Crystal record: Sc3Mn2Pd (P4/mmm)

This crystal was built from Hf3Mn2Pd (P4/mmm) by replacing Hf by Ti, then replacing Ti by Sc.

Quantum ESPRESSO relaxed the cell in PBEsol, with GBRV 1.5 ultrasoft PBEsol pseudopotentials, cutoffs of 50 Ry for the orbitals and 400 Ry for the density, and Gaussian smearing of 0.1 eV. That geometry also served for r2SCAN (GPAW). A copy was also relaxed with the machine-learned potential MACE-MPA-0.

Computing times, on virtual CPUs of a shared AMD EPYC server
Method | k-points | One run
PBEsol (Quantum ESPRESSO) | 13×13×4 | 5.2 min on 8 CPUs
r2SCAN (GPAW) | 13×13×4 | not given
MACE-MPA-0 | n/a | under 1 s on 1 CPU
One run is the wall time to compute the 6-atom cell from scratch, at fixed geometry with those k-points, plus any analysis of its bands, orbitals and charges, which differs between methods.

A machine-learned potential finds that this structure, once disturbed, distorts and gains at least 10 meV per atom. The formation energy's elemental references include antiferromagnetic fcc Mn. The density of states is a broadened average over interpolated bands, and can be 20% or more from the value at the Fermi level itself. The spins were started parallel, and another order may lie lower.

Property | PBEsol | MACE-MPA-0 | r2SCAN
Formation energy (eV/atom) | −0.231 | −0.286 | n/a
Spin moment per atom (μB) | 0.57 | n/a | 0.81
Volume per atom (Å³) | 16.33 | 17.55 | n/a
Bulk modulus (GPa) | n/a | 68 | n/a
Density of states at E_F (states/eV per atom) | 1.00 | n/a | 0.94

It has no band gap in PBEsol, and the states at the Fermi level are mainly Mn d and Sc d.

At 0 K, MACE-MPA-0 finds it unstable, with imaginary vibration in a supercell of 24 atoms (down to 29i cm⁻¹).

Tetragonal, P4/mmm (No. 123), with a = 3.248 Å, c = 9.286 Å
Mn 2h (1/2, 1/2, 0.152)
Pd 1d (1/2, 1/2, 1/2)
Sc 1a (0, 0, 0), 2g (0, 0, 0.324)